Relaxed structures: Au2In2SnBi

Films of Au2In2SnBi with (11-20) faces were cut to different thicknesses. Each has the bulk's composition, and bare surfaces. The in-plane lattice was held at the bulk's, and all atoms relaxed.

Au2In2SnBi (R3m), relaxed in PBEsol:
{"group": "R3m", "cell": {"a": 4.632, "c": 24.156}, "sites": [["Au", "3a", 0, 0, 0.0068], ["Au", "3a", 0, 0, 0.4959], ["Bi", "3a", 0, 0, 0.6193], ["In", "3a", 0, 0, 0.1255], ["In", "3a", 0, 0, 0.8731], ["Sn", "3a", 0, 0, 0.3794]]}

The (11-20) surface of Au2In2SnBi (R3m), 4.6 Å film, relaxed in r2SCAN:
12
Lattice="8.6033 0.0312 0 -2.536 7.6359 0 0 0 15.3159" pbc="T T F"
Bi 7.031 1.07 6.271
In 4.523 3.067 6.447
In 1.588 4.659 6.397
Sn -0.996 6.58 6.426
Au 1.699 7.565 6.661
Au -1.212 3.863 6.832
Au 0.056 0.045 8.484
Au 2.967 3.747 8.655
In 2.856 0.841 8.919
Sn 0.272 2.762 8.89
In 3.255 6.885 8.869
Bi 5.763 4.888 9.045

The (11-20) surface of Au2In2SnBi (R3m), 4.6 Å film, relaxed in PBEsol:
12
Lattice="8.4845 0.0001 0 -2.5285 7.6134 0 0 0 15.3159" pbc="T T F"
Bi 7.025 1.01 6.268
In 1.524 4.694 6.45
In 4.462 2.956 6.498
Sn -1.073 6.575 6.45
Au -1.235 3.84 6.744
Au 1.659 7.572 6.66
Au 0.03 0.033 8.572
Au 2.923 3.765 8.656
In 3.198 6.763 8.818
In 2.788 0.887 8.866
Sn 0.191 2.768 8.865
Bi 5.761 4.817 9.048

The (11-20) surface of Au2In2SnBi (R3m), 6.9 Å film, relaxed in r2SCAN:
18
Lattice="8.6033 0.0312 0 -2.536 7.6359 0 0 0 17.6319" pbc="T T F"
Bi 7.098 0.998 6.296
In 1.664 4.824 6.434
Sn -1.049 6.737 6.363
In 4.429 2.846 6.503
Au -1.037 3.96 6.677
Au 1.715 7.631 6.699
In 2.725 0.829 8.816
Sn 0.151 2.748 8.816
Au 2.877 3.7 8.816
Bi 5.765 4.769 8.816
In 3.286 6.75 8.816
Au 6.057 7.654 8.816
Au 1.715 7.631 10.933
Au -1.037 3.96 10.955
In 4.429 2.846 11.128
In 1.664 4.824 11.198
Bi 7.098 0.998 11.336
Sn -1.049 6.737 11.269

The (11-20) surface of Au2In2SnBi (R3m), 6.9 Å film, relaxed in PBEsol:
18
Lattice="8.4845 0.0001 0 -2.5285 7.6134 0 0 0 17.6319" pbc="T T F"
Bi 7.047 0.927 6.29
Sn -1.09 6.69 6.384
In 4.414 2.824 6.537
In 1.586 4.794 6.484
Au -1.12 3.87 6.628
Au 1.66 7.605 6.688
Au 8.462 0.033 8.816
In 2.7 0.865 8.816
Sn 0.139 2.78 8.816
Au 2.874 3.733 8.816
Bi 5.745 4.794 8.816
In 3.183 6.704 8.816
Au 1.66 7.605 10.944
Au -1.12 3.87 11.004
In 4.414 2.824 11.095
In 1.586 4.794 11.147
Sn -1.09 6.69 11.248
Bi 7.047 0.927 11.342

The (11-20) surface of Au2In2SnBi (R3m), 9.3 Å film, relaxed in r2SCAN:
24
Lattice="8.6033 0.0312 0 -2.536 7.6359 0 0 0 19.9478" pbc="T T F"
Bi 7.063 1.052 6.415
In 4.281 2.839 6.385
In 1.747 4.745 6.423
Sn -1.018 6.734 6.423
Au -0.936 3.94 6.711
Au 1.697 7.589 6.677
Bi 5.725 4.744 8.728
Au 0.032 0.043 8.802
In 2.799 0.975 8.784
In 3.238 6.685 8.799
Sn 0.245 2.853 8.926
Au 2.927 3.773 8.964
Sn -1.023 6.671 11.021
Au 1.659 7.591 10.984
In 4.506 2.867 11.148
Au -1.236 3.861 11.145
Bi 6.993 0.926 11.22
In 1.531 4.793 11.164
Au 0.332 0.123 13.237
Au 2.965 3.771 13.271
In 3.015 0.927 13.525
Sn 0.25 2.916 13.525
Bi 5.795 4.869 13.533
In 3.013 6.657 13.563

The (11-20) surface of Au2In2SnBi (R3m), 9.3 Å film, relaxed in PBEsol:
24
Lattice="8.4845 0.0001 0 -2.5285 7.6134 0 0 0 19.9478" pbc="T T F"
Bi 7.005 0.915 6.35
In 4.381 2.856 6.449
Sn -1.057 6.657 6.441
In 1.6 4.685 6.457
Au 1.642 7.558 6.64
Au -1.141 3.808 6.693
Au 0.065 0.092 8.762
In 2.804 0.981 8.782
Bi 5.691 4.784 8.833
In 3.121 6.663 8.794
Sn 0.228 2.895 8.896
Au 2.913 3.787 8.91
Au 1.648 7.593 11.038
Bi 6.955 0.977 11.115
Sn -1.037 6.702 11.052
In 4.385 2.856 11.153
Au -1.199 3.899 11.185
In 1.539 4.788 11.166
Au 0.124 0.001 13.255
Au 2.907 3.751 13.308
In 2.864 0.878 13.491
Sn 0.208 2.85 13.507
In 3.116 6.663 13.498
Bi 5.741 4.722 13.598
